Crystal record: Ta3NbW2Pt2 (Pmm2)

Ta3NbW2Pt2 was derived from Ta3NbW2Ru2 (Pmm2; itself made from TaRu by substitution) by replacing Ru by Pt.

How was it computed?
We optimised the atoms and lattice with plane-wave r2SCAN in our DFT code, keeping the symmetry. For comparison we relaxed it with the hybrid HSE06 (our DFT code), the machine-learned potential MACE-MPA-0 and the hybrid HSE12s (our DFT code).

Computing times, on virtual CPUs of a shared AMD EPYC server
Method | k-points | One run
r2SCAN (our DFT code) | 11×6×6 | 2.3 min on 1 CPU
r2SCAN (VASP) | 11×6×6 | not given
MS-B86bl (VASP) | 11×6×6 | not given
r2SCAN+rVV10 (our DFT code) | 11×6×6 | 84 s on 1 CPU
HSE12s (our DFT code) | 9×5×5 | 68 s on 6 CPUs
HSE06 (our DFT code) | 9×5×5 | 74 s on 6 CPUs
MACE-MPA-0 | n/a | under 1 s on 1 CPU
PBEsol+DMFT (w2dynamics) | 10×6×6 | not given
One run is the wall time to compute the 8-atom cell from scratch, at fixed geometry with those k-points, plus any analysis of its bands, orbitals and charges, which differs between methods. DMFT's k-points and times are for primitive cells, which can have fewer atoms, and one run covers its bands and all the iterations of its loop.

HSE06 tends to make a metal's bands too wide and its moments too large, so a GGA is often nearer to measurement. HSE12s tends to make a metal's bands too wide and its moments too large, so a GGA is often nearer to measurement. HSE12s is a refit of the screened hybrid HSE06, with more exact exchange of half the range. The density of states is a broadened average over interpolated bands, and can be 20% or more from the value at the Fermi level itself.

Where are the atoms?
The crystal is orthorhombic (Pmm2). Its primitive cell in POSCAR format:
Ta3NbW2Pt2
1.0
3.2636 0 0
0 6.6008 0
0 0 6.2311
Nb Pt Ta W
1 2 3 2
Direct
0.5 0 0.7482
0 0.7269 0.0015
0 0.2731 0.0015
0.5 0 0.2474
0.5 0.5 0.2616
0.5 0.5 0.7405
0 0.7522 0.4997
0 0.2478 0.4997

What does the calculation predict?
Property | Method and value
Formation energy (eV/atom) | r2SCAN gives −0.328, HSE06 gives −0.374, MACE-MPA-0 gives −0.308
Volume per atom (Å³) | r2SCAN gives 16.78, HSE06 gives 16.72, MACE-MPA-0 gives 16.96, HSE12s gives 16.67
Bulk modulus (GPa) | MACE-MPA-0 gives 247
Density of states at E_F (states/eV per atom) | r2SCAN gives 0.74, HSE06 gives 0.51, HSE12s gives 0.55

It has no band gap in r2SCAN. It has none in HSE12s or HSE06 either. Dynamical mean-field theory (PBEsol+DMFT in w2dynamics; U = 3 eV and J = 0.48 eV on Nb d) describes the paramagnet at 600 K. Such results depend on U and J. The paramagnet is a Fermi liquid. It has a mass enhancement of 1.0 and no large unscreened d moment.

What is known of its stability?
At 0 K, MACE-MPA-0 finds it unstable, with imaginary vibration in a supercell of 16 atoms (down to 67i cm⁻¹).